Cubic Nb12Bi3Sb from first principles

Nb12Bi3Sb was derived from Nb3Bi (Pm-3n) by replacing 25% of the Bi by Sb in an ordered pattern.

How was it computed?
The geometry is from r2SCAN (VASP, 450 eV cutoff) under symmetry constraints. Single-point runs followed with MS2 (VASP). Values from PBEsol (VASP) and the machine-learned potential PET-MAD-S 1.6 follow a separate relaxation.

Computing times, on virtual CPUs of a shared Intel Xeon server
Method | k-points | One run
r2SCAN (VASP) | 6×6×6 | 4.2 min on 6 CPUs
PBEsol (VASP) | 6×6×6 | 1.7 min on 6 CPUs
MS2 (VASP) | 6×6×6 | 7.7 min on 4 CPUs
PET-MAD-S 1.6 | n/a | under 1 s on 1 CPU
One run is the wall time to compute the 16-atom cell from scratch, at fixed geometry with those k-points, plus any analysis of its bands, orbitals and charges, which differs between methods.

The density of states is a broadened average over interpolated bands, and can be 20% or more from the value at the Fermi level itself.

Where are the atoms?
data_Nb12Bi3Sb
_symmetry_space_group_name_H-M 'Fm-3'
_symmetry_Int_Tables_number 202
_cell_length_a 10.667
_cell_length_b 10.667
_cell_length_c 10.667
_cell_angle_alpha 90
_cell_angle_beta 90
_cell_angle_gamma 90
loop_
_atom_site_label
_atom_site_fract_x
_atom_site_fract_y
_atom_site_fract_z
Nb1 0 0.1242 0.2475
Sb1 0 0 0
Bi1 0 0 0.5
Bi2 0.25 0.25 0.25

What does the calculation predict?
Method | Formation energy (eV/atom) | Volume per atom (Å³) | Bulk modulus (GPa) | Density of states within 0.4 eV of E_F (states/eV per atom)
r2SCAN | −0.123 | 18.96 | n/a | 0.58
PBEsol | −0.114 | 18.49 | n/a | 0.67
PET-MAD-S 1.6 | −0.125 | 19.00 | 143 | n/a
MS2 | n/a | n/a | n/a | 0.63

It has no band gap in r2SCAN, and the states at the Fermi level are mainly Nb d.

What is known of its stability?
At 0 K, PET-MAD-S 1.6 finds no imaginary vibration at the zone centre.